Relaxed structures from a DFT study of interstitial Pt in Si2ON2 (Cmc21)

They can include metastable forms and reference structures, such as a clean host or a free molecule. Learned potentials proposed many of the starting structures, and made any amorphous part.

A periodic cell (N32O16PtSi32, charge -4), relaxed in r2SCAN:
81
Lattice="8.8846 -5.5009 0 -8.8846 -5.5009 0 0 -5.5009 -9.712" pbc="T T T"
Si -2.789 -12.941 -9.7
Si 2.817 -12.814 -9.671
Si -7.28 -10.138 -9.696
Si 1.173 -9.942 -9.69
Si -2.972 -7.486 -9.705
Si -1.331 -10.038 -9.644
O -0.002 -15.443 -9.504
O -4.395 -12.658 -9.519
O 4.372 -12.575 -9.255
N -1.878 -11.709 -8.956
N 1.825 -11.598 -9.012
N 2.456 -8.873 -8.964
N -2.45 -14.476 -8.93
N 2.419 -14.348 -8.921
N 6.872 -11.742 -8.908
N -6.841 -11.621 -8.928
N -2.603 -8.993 -8.919
O -0.062 -9.999 -8.422
Si -1.54 -11.842 -7.29
Si 1.51 -11.733 -7.337
Si -2.886 -9.138 -7.26
Si 6.044 -9.105 -7.271
Si -6.042 -8.994 -7.276
Si 2.872 -9.041 -7.33
Si -1.579 -6.387 -7.274
Si 1.604 -6.29 -7.286
O 4.45 -9.361 -7.071
O 0.025 -6.603 -7.062
O -4.485 -9.342 -6.977
O 0.009 -12.214 -6.892
N -2.447 -13.124 -6.51
N 2.499 -12.98 -6.548
N -2.08 -10.424 -6.462
N 6.901 -10.391 -6.494
N -6.936 -10.273 -6.527
N 2.022 -10.287 -6.535
N -2.407 -7.66 -6.477
N 2.515 -7.532 -6.526
Si 1.598 -10.137 -4.89
Si -5.956 -7.374 -4.891
Si 2.886 -7.395 -4.855
Si 1.597 -4.633 -4.85
Si -1.56 -10.301 -4.822
O 0.007 -9.871 -4.833
Si -2.778 -7.518 -4.811
Si 6.075 -7.476 -4.821
Si -1.575 -4.729 -4.825
O 0.009 -4.401 -4.66
O -4.359 -7.186 -4.649
O 4.475 -7.162 -4.646
N 2.139 -11.581 -4.119
N 6.414 -8.995 -4.082
N -6.396 -8.865 -4.121
N 2.405 -8.852 -4.081
N -1.889 -6.254 -4.069
N 2.015 -6.127 -4.101
N -1.886 -11.787 -4.044
N -2.415 -9.017 -4.048
O 0.145 -11.261 -2.549
Si -7.208 -6.162 -2.457
O 4.429 -9.526 -2.439
Si -2.802 -9.19 -2.377
Si 2.919 -9.02 -2.43
Si -1.551 -6.353 -2.366
Si 1.655 -6.246 -2.402
Si -2.87 -3.62 -2.375
Si 2.873 -3.53 -2.428
O -4.416 -9.273 -2.251
Si 7.553 -6.592 -2.311
O 0.066 -6.588 -2.208
N -6.348 -7.473 -1.713
N 2.561 -7.523 -1.658
N 5.945 -7.545 -1.691
N 2.094 -4.808 -1.659
N -2.045 -10.489 -1.607
N 2.162 -10.262 -1.569
N -2.352 -7.69 -1.635
N -2.149 -4.976 -1.593
Pt -0.249 -2.981 -1.29
Si 7.284 -4.771 0
Si 2.885 -1.903 -0.019

A periodic cell (N64O32PtSi64, charge +1, atomic moments summing to 0.9 μB), relaxed in r2SCAN:
161
Lattice="-8.8846 0 9.712 8.8846 0 9.712 -8.8846 11.0019 0" pbc="T T T"
N -6.383 7.552 0.763
Si -2.868 1.934 2.436
Si -1.575 4.68 2.427
Si -6.016 7.408 2.445
Si -7.322 10.162 2.435
O -4.443 7.096 2.677
O -8.893 9.841 2.678
N -1.937 0.695 3.186
N 1.941 0.669 3.181
N -2.505 3.447 3.188
N -6.945 6.164 3.186
N -6.393 8.92 3.186
Si -1.57 6.342 4.84
Si -1.568 0.841 4.86
Si 1.571 0.819 4.855
Si -6.015 3.569 4.857
Si -2.873 3.593 4.861
Si -7.313 6.319 4.861
Si -11.754 9.093 4.86
Si -6.019 9.069 4.859
O 0.004 1.158 5.106
O -4.446 3.908 5.11
O -8.882 6.663 5.11
O -4.448 9.401 5.106
N -6.379 2.052 5.607
N -2.491 2.087 5.615
N 2.503 2.058 5.61
N -6.951 4.804 5.608
N -1.946 4.844 5.618
N -6.367 7.551 5.611
N -2.48 7.589 5.611
N -10.826 10.332 5.612
N -6.947 10.308 5.609
Si -6.008 1.925 7.279
Si -2.87 1.94 7.284
Si 2.875 1.908 7.281
Si 1.556 4.61 7.267
Si -7.318 4.667 7.281
Si -1.565 4.674 7.282
Si -11.746 7.432 7.285
Si -5.994 7.405 7.285
Si -2.858 7.446 7.28
Si -10.453 10.187 7.285
Si -7.31 10.161 7.284
Si -1.65 10.227 7.275
O -4.439 1.599 7.533
O 4.446 1.594 7.527
O -0.007 4.295 7.534
O -8.89 4.354 7.531
O -4.411 7.061 7.542
O -8.884 9.844 7.537
Pt 0.35 7.716 7.762
N -6.939 0.675 8.034
N -1.935 0.702 8.035
N 1.945 0.673 8.036
N -6.4 3.421 8.035
N 2.514 3.427 8.04
N -2.526 3.469 8.039
N -10.824 6.196 8.037
N -6.931 6.172 8.036
N 1.874 6.169 8.045
N -1.803 6.257 8.037
N -11.392 8.947 8.031
N -6.367 8.922 8.029
N -2.527 8.964 8.039
Si -7.316 0.82 9.715
Si -1.573 0.837 9.711
Si 1.57 0.817 9.709
Si 7.308 0.844 9.72
Si -11.744 3.59 9.715
Si -6.037 3.564 9.709
Si -2.902 3.576 9.717
Si 2.889 3.555 9.72
Si -10.455 6.342 9.711
Si -7.316 6.322 9.706
Si -14.92 9.065 9.733
Si -11.763 9.089 9.703
Si -6.017 9.07 9.707
Si -2.879 9.096 9.726
Si -1.569 6.324 9.773
Si 1.557 6.299 9.784
O -8.885 1.153 9.943
O -13.349 9.403 9.911
O 0.001 1.153 9.962
O -4.471 3.893 9.959
O 4.453 3.9 9.959
O -8.883 6.67 9.952
O -4.449 9.409 9.97
O -0.007 6.503 10.2
N 2.512 2.047 10.464
N -6.389 2.051 10.467
N -2.507 2.072 10.463
N 6.393 2.083 10.475
N -10.823 4.832 10.466
N -6.967 4.804 10.456
N -2.004 4.822 10.475
N 1.977 4.791 10.481
N -11.393 7.58 10.461
N -6.376 7.556 10.456
N -2.493 7.586 10.47
N -15.85 10.303 10.464
N -10.844 10.329 10.463
N -6.954 10.304 10.457
N -1.946 10.333 10.469
Si -6.017 1.91 12.14
Si -2.876 1.929 12.138
Si 2.876 1.909 12.14
Si 1.566 4.649 12.148
Si -7.319 4.658 12.13
Si -1.583 4.673 12.141
Si -11.76 7.431 12.133
Si -6.007 7.41 12.126
Si -2.867 7.432 12.15
Si -10.462 10.18 12.134
Si -7.321 10.16 12.129
Si -1.577 10.185 12.146
O -4.444 1.589 12.385
O 4.448 1.594 12.391
O -8.891 4.349 12.395
O -0.011 4.326 12.367
O -4.436 7.096 12.381
O -8.893 9.844 12.382
N -1.941 0.692 12.887
N 1.944 0.667 12.885
N -6.391 3.421 12.89
N -2.512 3.439 12.896
N 2.495 3.414 12.9
N -10.833 6.192 12.888
N -6.926 6.164 12.877
N -1.935 6.191 12.894
N -11.395 8.943 12.889
N -6.388 8.92 12.882
N -2.507 8.946 12.897
Si -7.299 6.31 14.54
Si -6.002 9.071 14.545
Si -1.575 0.849 14.557
Si 1.572 0.827 14.551
Si -6.013 3.563 14.56
Si -2.875 3.593 14.567
Si -1.569 6.34 14.569
Si -11.763 9.091 14.558
O 0.002 1.146 14.816
O -4.449 3.911 14.817
O -8.872 6.658 14.761
O -4.444 9.424 14.82
N -2.498 2.084 15.321
N -6.952 4.805 15.32
N -1.948 4.832 15.321
N -6.326 7.534 15.282
N -2.508 7.578 15.322
N -10.85 10.343 15.316
N -6.955 10.302 15.304
Si -2.876 1.954 16.992
Si -1.574 4.686 16.992
Si -5.991 7.399 16.955
Si -7.311 10.21 16.963
O -8.927 9.879 17.248
O -4.444 7.09 17.27
N -6.444 8.906 17.744
N -1.953 0.716 17.756
N -2.505 3.453 17.751

A periodic cell (N32O16PtSi32, charge +1, atomic moments summing to 0.9 μB), relaxed in r2SCAN:
81
Lattice="8.8846 -5.5009 0 -8.8846 -5.5009 0 0 -5.5009 -9.712" pbc="T T T"
O 0.006 -15.324 -9.488
O -4.437 -12.582 -9.467
O 4.458 -12.581 -9.467
O 0.008 -9.839 -9.482
N -2.501 -14.436 -8.984
N 2.514 -14.429 -8.981
N -6.947 -11.681 -8.977
N -1.923 -11.688 -8.989
N 1.947 -11.681 -8.985
N 6.971 -11.689 -8.979
N -2.499 -8.931 -8.981
N 2.513 -8.924 -8.978
Si -1.564 -11.844 -7.32
Si 1.583 -11.838 -7.318
Si -6.01 -9.081 -7.308
Si -2.877 -9.075 -7.318
Si 2.893 -9.07 -7.316
Si 6.026 -9.086 -7.31
Si -1.554 -6.329 -7.307
Si 1.575 -6.325 -7.306
O 0.01 -12.132 -7.046
O -4.44 -9.397 -7.046
O 4.456 -9.397 -7.045
O 0.01 -6.648 -7.033
N -2.482 -13.078 -6.555
N 2.504 -13.071 -6.554
N -6.932 -10.318 -6.552
N -1.972 -10.336 -6.571
N 1.987 -10.331 -6.568
N 6.946 -10.323 -6.552
N -2.478 -7.576 -6.554
N 2.497 -7.57 -6.551
Si -1.63 -10.233 -4.918
Si 1.643 -10.229 -4.916
Si -5.997 -7.439 -4.886
Si -2.854 -7.412 -4.893
Si 2.872 -7.405 -4.892
Si 6.016 -7.447 -4.887
Si -1.561 -4.665 -4.886
Si 1.583 -4.659 -4.884
O 0.006 -9.953 -4.718
O 4.443 -7.152 -4.632
O -4.424 -7.144 -4.633
O 0.01 -4.369 -4.627
N -1.977 -11.691 -4.117
N 1.998 -11.683 -4.115
N -6.395 -8.922 -4.12
N -2.415 -8.919 -4.109
N 2.419 -8.909 -4.104
N 6.413 -8.931 -4.123
N -1.974 -6.158 -4.115
N 2 -6.149 -4.111
Pt 0.015 -8.337 -3.463
Si -2.863 -3.564 -2.457
Si 2.878 -3.56 -2.453
Si -2.859 -9.08 -2.432
Si 2.873 -9.077 -2.427
Si -7.294 -6.326 -2.443
Si -1.625 -6.293 -2.443
Si 1.645 -6.288 -2.441
Si 7.312 -6.331 -2.446
O 4.447 -9.407 -2.256
O 0.01 -12.143 -2.25
O -4.434 -9.408 -2.249
O 0.01 -6.634 -2.217
N -1.947 -10.326 -1.685
N 1.962 -10.322 -1.68
N -6.371 -7.559 -1.689
N -2.506 -7.558 -1.69
N 2.527 -7.553 -1.687
N 6.391 -7.565 -1.69
N -1.941 -4.797 -1.685
N 1.954 -4.793 -1.683
Si -2.871 -7.419 -0.011
Si 2.891 -7.414 -0.008
Si -7.309 -4.666 -0.011
Si -1.564 -4.664 -0.013
Si 1.581 -4.659 -0.01
Si 7.323 -4.672 -0.015
Si -2.858 -1.914 -0.017
Si 2.878 -1.91 -0.016

A periodic cell (N32O16PtSi32, charge +2), relaxed in HSE06:
81
Lattice="8.8846 -5.5009 0 -8.8846 -5.5009 0 0 -5.5009 -9.712" pbc="T T T"
O -0.01 -9.765 -9.463
O 0.079 -15.29 -9.441
O -4.463 -12.671 -9.406
O 4.355 -12.523 -9.444
Pt -0.408 -13.235 -9.142
N -2.196 -14.264 -8.957
N 1.614 -11.892 -8.988
N 6.903 -11.633 -8.954
N 2.515 -9.055 -8.972
N -6.328 -9.014 -8.954
N -2.556 -8.901 -8.956
N 1.931 -6.271 -8.96
N -1.812 -11.685 -8.946
Si -6.016 -9.137 -7.261
Si 2.937 -9.128 -7.305
Si -2.903 -9.018 -7.264
Si 6.11 -9.014 -7.252
Si 1.572 -6.397 -7.274
Si -1.567 -6.299 -7.27
Si 1.552 -11.868 -7.204
Si -1.568 -11.743 -7.165
O 4.548 -9.385 -7.238
O -0.011 -6.693 -7.07
O -4.447 -9.407 -7.002
O -0.011 -11.985 -6.773
N 2.457 -13.137 -6.521
N -2.504 -13.005 -6.505
N -6.941 -10.384 -6.531
N 2.075 -10.385 -6.526
N 7.017 -10.261 -6.534
N -1.969 -10.236 -6.51
N 2.518 -7.636 -6.541
N -2.541 -7.502 -6.535
Si 1.599 -10.214 -4.863
Si 2.873 -7.468 -4.86
Si -2.895 -7.374 -4.855
Si 1.577 -4.721 -4.853
Si -1.549 -10.111 -4.841
Si -6.027 -7.474 -4.842
Si 6.003 -7.373 -4.823
Si -1.546 -4.623 -4.842
O 0.035 -9.829 -4.657
O -4.469 -7.102 -4.609
O 4.43 -7.094 -4.601
O 0.023 -4.347 -4.58
N 1.913 -11.738 -4.104
N -1.957 -11.622 -4.093
N -6.362 -8.997 -4.098
N 2.531 -8.985 -4.108
N -2.47 -8.87 -4.093
N 6.412 -8.88 -4.09
N 1.921 -6.244 -4.114
N -1.982 -6.121 -4.112
Si 1.545 -6.391 -2.451
Si -1.597 -6.284 -2.457
Si 2.877 -9.133 -2.441
Si -2.886 -9.048 -2.446
Si -7.325 -6.392 -2.434
Si 7.306 -6.311 -2.433
Si 2.875 -3.65 -2.426
Si -2.882 -3.541 -2.428
O -4.43 -9.439 -2.156
O 4.449 -9.403 -2.164
O -0.041 -6.666 -2.204
O -0.02 -12.156 -2.148
N 1.983 -10.396 -1.675
N -1.915 -10.272 -1.683
N -6.409 -7.645 -1.671
N 2.438 -7.645 -1.67
N -2.576 -7.503 -1.707
N 6.342 -7.522 -1.663
N 1.952 -4.904 -1.662
N -1.949 -4.784 -1.663
Si -2.925 -7.346 -0.059
Si 2.824 -7.499 -0.013
Si -7.202 -4.763 -0.009
Si 1.515 -4.728 -0.018
Si 7.36 -4.71 -0.047
Si -1.564 -4.567 -0.018
Si 2.839 -2.023 -0.006
Si -2.949 -1.875 0

A periodic cell (N32O16PtSi32, charge +1, net moment 1 μB), relaxed in HSE06:
81
Lattice="8.8846 -5.5009 0 -8.8846 -5.5009 0 0 -5.5009 -9.712" pbc="T T T"
O 0.061 -15.431 -9.46
O 4.364 -12.543 -9.459
O -0.016 -9.783 -9.462
O -4.439 -12.67 -9.432
Pt -0.272 -13.148 -9.189
N 2.53 -14.501 -8.956
N -6.918 -11.764 -8.952
N 1.71 -11.818 -8.963
N 6.889 -11.648 -8.955
N 2.517 -9.028 -8.963
N -2.552 -8.893 -8.958
N -2.307 -14.338 -8.949
N -1.911 -11.63 -8.941
Si -6.027 -9.126 -7.267
Si 2.926 -9.117 -7.291
Si -2.901 -9.034 -7.271
Si 6.09 -9.037 -7.273
Si 1.572 -6.389 -7.28
Si -1.576 -6.31 -7.284
Si 1.548 -11.853 -7.207
Si -1.566 -11.768 -7.212
O 4.519 -9.387 -7.148
O -0.012 -6.689 -7.077
O -4.456 -9.4 -7.014
O -0.01 -11.957 -6.751
N 2.455 -13.126 -6.519
N -2.492 -13.029 -6.515
N -6.946 -10.376 -6.531
N 2.058 -10.368 -6.515
N -1.975 -10.258 -6.516
N 6.998 -10.284 -6.531
N 2.507 -7.624 -6.529
N -2.533 -7.521 -6.53
Si 1.591 -10.204 -4.859
Si -1.556 -10.127 -4.852
Si 2.877 -7.46 -4.855
Si -2.891 -7.391 -4.854
Si 1.576 -4.713 -4.855
Si -6.03 -7.465 -4.845
Si 6.015 -7.386 -4.84
Si -1.558 -4.639 -4.849
O 0.026 -9.828 -4.644
O -4.468 -7.112 -4.611
O 4.439 -7.102 -4.61
O 0.016 -4.363 -4.587
N 1.92 -11.726 -4.1
N -1.953 -11.636 -4.097
N -6.374 -8.982 -4.096
N 2.521 -8.972 -4.099
N -2.476 -8.887 -4.092
N 6.41 -8.891 -4.094
N 1.941 -6.225 -4.107
N -1.989 -6.133 -4.108
Si -2.875 -9.057 -2.436
Si 2.875 -9.121 -2.432
Si -7.319 -6.385 -2.43
Si 1.553 -6.374 -2.445
Si -1.599 -6.292 -2.449
Si 7.308 -6.311 -2.433
Si 2.875 -3.637 -2.425
Si -2.875 -3.543 -2.43
O -0.014 -12.16 -2.164
O -4.431 -9.435 -2.172
O 4.45 -9.393 -2.17
O -0.032 -6.657 -2.244
N 1.988 -10.389 -1.675
N -1.92 -10.287 -1.679
N -6.402 -7.635 -1.665
N 2.445 -7.628 -1.668
N -2.555 -7.519 -1.697
N 6.348 -7.527 -1.667
N 1.947 -4.882 -1.66
N -1.942 -4.783 -1.672
Si 2.82 -7.478 -0.004
Si -2.877 -7.379 -0.028
Si -7.23 -4.767 -0.008
Si 1.526 -4.709 -0.006
Si 7.34 -4.696 -0.025
Si -1.585 -4.585 -0.011
Si 2.873 -2.007 0
Si -2.939 -1.88 0

A periodic cell (N32O16PtSi32), relaxed in HSE06:
81
Lattice="8.8846 -5.5009 0 -8.8846 -5.5009 0 0 -5.5009 -9.712" pbc="T T T"
O 0.002 -15.356 -9.496
O -4.451 -12.594 -9.49
O 4.454 -12.594 -9.487
O 0.003 -9.521 -9.542
Pt -0.005 -12.294 -9.235
N -2.519 -14.455 -8.974
N 2.522 -14.456 -8.974
N -6.949 -11.7 -8.97
N 6.952 -11.699 -8.972
N -2.526 -8.956 -8.976
N 2.531 -8.958 -8.976
N -1.976 -11.686 -8.948
N 1.971 -11.69 -8.946
Si -6.008 -9.092 -7.293
Si -2.871 -9.101 -7.299
Si 2.877 -9.099 -7.299
Si 6.015 -9.091 -7.292
Si -1.569 -6.346 -7.297
Si 1.572 -6.346 -7.295
Si -1.469 -11.86 -7.213
Si 1.479 -11.86 -7.209
O -4.441 -9.421 -7.04
O 4.447 -9.416 -7.038
O 0.002 -6.666 -7.043
N -2.499 -7.586 -6.55
N -2.483 -13.089 -6.545
N 2.494 -13.089 -6.544
O 0.005 -12.112 -6.472
N -6.938 -10.335 -6.549
N -1.924 -10.323 -6.548
N 1.935 -10.324 -6.547
N 6.943 -10.335 -6.548
N 2.503 -7.586 -6.548
Si -1.557 -10.179 -4.869
Si 1.565 -10.18 -4.868
Si -6.023 -7.438 -4.87
Si -2.88 -7.44 -4.88
Si 2.886 -7.439 -4.879
Si 6.03 -7.437 -4.872
Si -1.572 -4.689 -4.875
Si 1.578 -4.69 -4.875
O 0.004 -9.832 -4.589
O -4.45 -7.13 -4.636
O 4.457 -7.128 -4.639
O 0.003 -4.402 -4.627
N -1.958 -11.683 -4.109
N 1.964 -11.683 -4.108
N -6.405 -8.941 -4.111
N -2.499 -8.944 -4.117
N 2.505 -8.944 -4.118
N 6.41 -8.94 -4.111
N -1.98 -6.188 -4.121
N 1.985 -6.187 -4.118
Si -2.881 -9.099 -2.45
Si -1.578 -6.35 -2.46
Si 1.582 -6.352 -2.458
Si 2.886 -9.1 -2.45
Si -7.308 -6.34 -2.444
Si 7.313 -6.339 -2.445
Si -2.851 -3.597 -2.443
Si 2.855 -3.597 -2.443
O 0.002 -6.719 -2.317
O 0.002 -12.141 -2.205
O -4.455 -9.416 -2.204
O 4.459 -9.416 -2.203
N -1.96 -10.337 -1.684
N 1.965 -10.338 -1.683
N -6.403 -7.594 -1.68
N -2.508 -7.586 -1.692
N 2.512 -7.587 -1.689
N 6.405 -7.592 -1.682
N -1.918 -4.841 -1.688
N 1.924 -4.842 -1.687
Si -2.895 -7.45 -0.023
Si 2.898 -7.451 -0.021
Si -7.305 -4.689 -0.016
Si 7.309 -4.687 -0.017
Si -1.52 -4.631 -0.024
Si 1.524 -4.632 -0.023
Si -2.86 -1.936 -0.013
Si 2.863 -1.937 -0.012

A periodic cell (N32O16PtSi32, charge -1, net moment 1 μB), relaxed in HSE06:
81
Lattice="8.8846 -5.5009 0 -8.8846 -5.5009 0 0 -5.5009 -9.712" pbc="T T T"
Si -7.299 -10.185 -9.708
Si 7.305 -10.182 -9.707
Si -2.863 -7.452 -9.7
Si 2.868 -7.454 -9.7
O 0.004 -15.393 -9.478
O -4.448 -12.625 -9.435
O 4.452 -12.623 -9.435
O 0.003 -9.6 -9.316
N -6.931 -11.695 -8.95
N 6.935 -11.693 -8.951
N -2.503 -8.967 -8.967
N 2.509 -8.969 -8.968
N -2.485 -14.434 -8.944
N 2.492 -14.436 -8.945
N -2.004 -11.665 -8.899
N 2.005 -11.668 -8.899
Si -6.027 -9.087 -7.271
Si -2.874 -9.078 -7.293
Si 2.879 -9.079 -7.294
Si 6.032 -9.086 -7.27
Si -1.574 -6.339 -7.276
Si 1.578 -6.341 -7.275
Si -1.581 -11.815 -7.241
Si 1.584 -11.818 -7.241
O 0.001 -12.093 -6.993
O -4.45 -9.386 -7.04
O 4.455 -9.387 -7.041
O 0.002 -6.655 -7.042
N -2.459 -13.088 -6.51
N 2.462 -13.09 -6.509
N -6.933 -10.336 -6.518
N -1.971 -10.315 -6.501
N 1.977 -10.316 -6.502
N 6.94 -10.334 -6.517
N -2.499 -7.576 -6.517
N 2.504 -7.578 -6.516
Si -1.575 -10.152 -4.837
Si 1.58 -10.155 -4.838
Si -6.054 -7.433 -4.841
Si -2.896 -7.409 -4.838
Si 2.901 -7.41 -4.836
Si 6.059 -7.432 -4.841
Si -1.585 -4.718 -4.829
Si 1.59 -4.72 -4.83
O 0.003 -9.836 -4.623
O -4.483 -7.147 -4.636
O 4.488 -7.147 -4.635
O 0.003 -4.458 -4.622
N -1.929 -11.671 -4.086
N 1.933 -11.673 -4.085
N -6.449 -8.918 -4.088
N -2.514 -8.928 -4.088
N 2.52 -8.931 -4.09
N 6.456 -8.915 -4.087
N -2.089 -6.144 -4.045
N 2.092 -6.146 -4.044
O 0.001 -6.917 -2.941
Si -2.922 -9.092 -2.426
Si 2.927 -9.092 -2.428
Si -1.481 -6.4 -2.373
Si 1.484 -6.402 -2.372
Si -7.304 -6.328 -2.411
Si 7.309 -6.326 -2.412
Si -2.824 -3.601 -2.429
Si 2.83 -3.603 -2.43
O 0.002 -12.123 -2.157
O -4.486 -9.469 -2.209
O 4.492 -9.466 -2.208
N -1.974 -10.323 -1.661
N 1.981 -10.325 -1.663
N -6.387 -7.581 -1.664
N -2.612 -7.572 -1.698
N 2.615 -7.575 -1.696
N 6.392 -7.578 -1.665
N -1.863 -4.811 -1.69
N 1.868 -4.813 -1.691
Pt 0.003 -6.81 -0.383
Si -2.878 -7.431 -0.006
Si 2.883 -7.432 -0.006
Si -1.483 -4.689 -0.014
Si 1.488 -4.69 -0.016

A periodic cell (N32O16PtSi32, charge -2), relaxed in HSE06:
81
Lattice="8.8846 -5.5009 0 -8.8846 -5.5009 0 0 -5.5009 -9.712" pbc="T T T"
Si -7.295 -10.187 -9.705
Si 7.305 -10.181 -9.704
Si -2.837 -7.469 -9.701
Si 2.841 -7.477 -9.7
O 0.006 -15.392 -9.481
O -4.476 -12.661 -9.441
O 4.478 -12.653 -9.446
O 0.002 -9.557 -9.28
N -2.477 -8.971 -8.963
N 2.481 -8.979 -8.964
N -2.473 -14.427 -8.938
N 2.486 -14.435 -8.939
N -6.935 -11.698 -8.946
N 6.939 -11.691 -8.946
N -2.106 -11.637 -8.864
N 2.104 -11.646 -8.865
Si -1.599 -11.805 -7.25
Si 1.599 -11.811 -7.25
Si -6.028 -9.085 -7.266
Si -2.865 -9.078 -7.298
Si 2.871 -9.085 -7.3
Si 6.034 -9.081 -7.267
Si -1.575 -6.337 -7.269
Si 1.581 -6.343 -7.269
O -0.001 -12.08 -7.065
O -4.448 -9.373 -7.042
O 4.455 -9.38 -7.048
O 0.003 -6.648 -7.038
N -2.441 -13.091 -6.499
N 2.438 -13.098 -6.498
N -6.922 -10.341 -6.514
N -1.97 -10.31 -6.486
N 1.977 -10.318 -6.487
N 6.933 -10.334 -6.513
N -2.495 -7.576 -6.512
N 2.5 -7.583 -6.512
Si 1.583 -10.153 -4.828
Si -1.577 -10.147 -4.828
Si -6.063 -7.44 -4.838
Si -2.895 -7.398 -4.826
Si 2.899 -7.405 -4.826
Si 6.067 -7.435 -4.837
Si -1.587 -4.728 -4.817
Si 1.595 -4.734 -4.818
O -4.491 -7.159 -4.653
O 0.004 -9.848 -4.612
O 4.495 -7.162 -4.646
O 0.005 -4.454 -4.644
N -1.934 -11.666 -4.08
N 1.936 -11.673 -4.08
N -6.456 -8.917 -4.085
N -2.513 -8.924 -4.083
N 2.52 -8.931 -4.084
N 6.469 -8.91 -4.083
N -2.126 -6.127 -4.031
N 2.127 -6.136 -4.032
O -0.001 -6.917 -3.147
Si -2.925 -9.076 -2.42
Si 2.929 -9.08 -2.42
Si -7.3 -6.326 -2.407
Si 7.306 -6.32 -2.407
Si -2.815 -3.609 -2.426
Si 2.823 -3.616 -2.426
Si -1.396 -6.426 -2.345
Si 1.397 -6.43 -2.348
O 0.003 -12.105 -2.158
O -4.486 -9.467 -2.215
O 4.494 -9.457 -2.214
N -1.978 -10.316 -1.658
N 1.989 -10.324 -1.657
N -6.399 -7.585 -1.668
N -2.612 -7.57 -1.688
N 2.608 -7.578 -1.687
N 6.404 -7.578 -1.668
N -1.863 -4.811 -1.697
N 1.867 -4.816 -1.698
Pt 0.001 -6.748 -0.435
Si -2.898 -7.422 -0.002
Si 2.901 -7.427 -0.002
Si -1.448 -4.728 -0.024
Si 1.449 -4.734 -0.026

A periodic cell (N32O16PtSi32, charge -3, net moment 1 μB), relaxed in HSE06:
81
Lattice="8.8846 -5.5009 0 -8.8846 -5.5009 0 0 -5.5009 -9.712" pbc="T T T"
Si -7.295 -10.197 -9.691
Si 7.316 -10.182 -9.694
Si -2.869 -7.482 -9.697
Si 2.885 -7.495 -9.696
O -4.429 -12.7 -9.45
O 4.443 -12.684 -9.452
O 0.012 -15.592 -9.366
O 0.001 -9.397 -9.283
N -2.488 -8.982 -8.974
N 2.492 -8.995 -8.974
N -2.486 -14.453 -8.93
N 2.495 -14.454 -8.933
N -6.865 -11.703 -8.941
N 6.882 -11.692 -8.946
N -2.114 -11.616 -8.854
N 2.104 -11.633 -8.857
Si -1.598 -11.808 -7.255
Si 1.595 -11.814 -7.254
Si -6.022 -9.092 -7.265
Si -2.859 -9.084 -7.313
Si 2.864 -9.092 -7.313
Si 6.025 -9.089 -7.266
Si -1.58 -6.339 -7.286
Si 1.589 -6.347 -7.283
O 0.004 -6.643 -7.068
O -0.002 -12.065 -7.025
O -4.442 -9.37 -7.023
O 4.446 -9.376 -7.02
N -2.441 -13.096 -6.5
N 2.437 -13.102 -6.499
N -6.92 -10.346 -6.512
N -1.972 -10.315 -6.485
N 1.977 -10.322 -6.485
N 6.929 -10.339 -6.513
N -2.483 -7.583 -6.514
N 2.488 -7.592 -6.51
Si -1.578 -10.151 -4.831
Si 1.585 -10.156 -4.83
Si -6.056 -7.438 -4.843
Si -2.883 -7.397 -4.832
Si 2.886 -7.402 -4.828
Si 6.06 -7.434 -4.842
Si -1.59 -4.726 -4.819
Si 1.596 -4.731 -4.819
O -4.483 -7.159 -4.665
O 4.486 -7.159 -4.658
O 0.004 -4.437 -4.652
O 0.004 -9.857 -4.611
N -1.94 -11.667 -4.079
N 1.945 -11.672 -4.077
N -6.446 -8.914 -4.09
N -2.501 -8.921 -4.087
N 2.507 -8.926 -4.083
N 6.454 -8.908 -4.089
N -2.122 -6.125 -4.035
N 2.121 -6.132 -4.032
O -0.003 -6.869 -3.132
Si -2.902 -9.064 -2.42
Si 2.904 -9.065 -2.415
Si -7.294 -6.329 -2.4
Si 7.305 -6.321 -2.402
Si -2.838 -3.6 -2.429
Si 2.847 -3.608 -2.43
Si -1.399 -6.401 -2.325
Si 1.39 -6.4 -2.32
O 0.004 -12.129 -2.174
O -4.463 -9.475 -2.232
O 4.469 -9.454 -2.225
N -1.949 -10.307 -1.658
N 1.965 -10.317 -1.655
N -6.367 -7.575 -1.671
N 2.614 -7.553 -1.7
N 6.378 -7.567 -1.672
N -2.635 -7.545 -1.716
N -1.878 -4.787 -1.71
N 1.88 -4.789 -1.712
Pt -0.011 -6.749 -0.405
Si 1.367 -4.743 -0.052
Si -2.83 -7.433 -0.006
Si 2.851 -7.432 0.001
Si -1.373 -4.732 -0.047
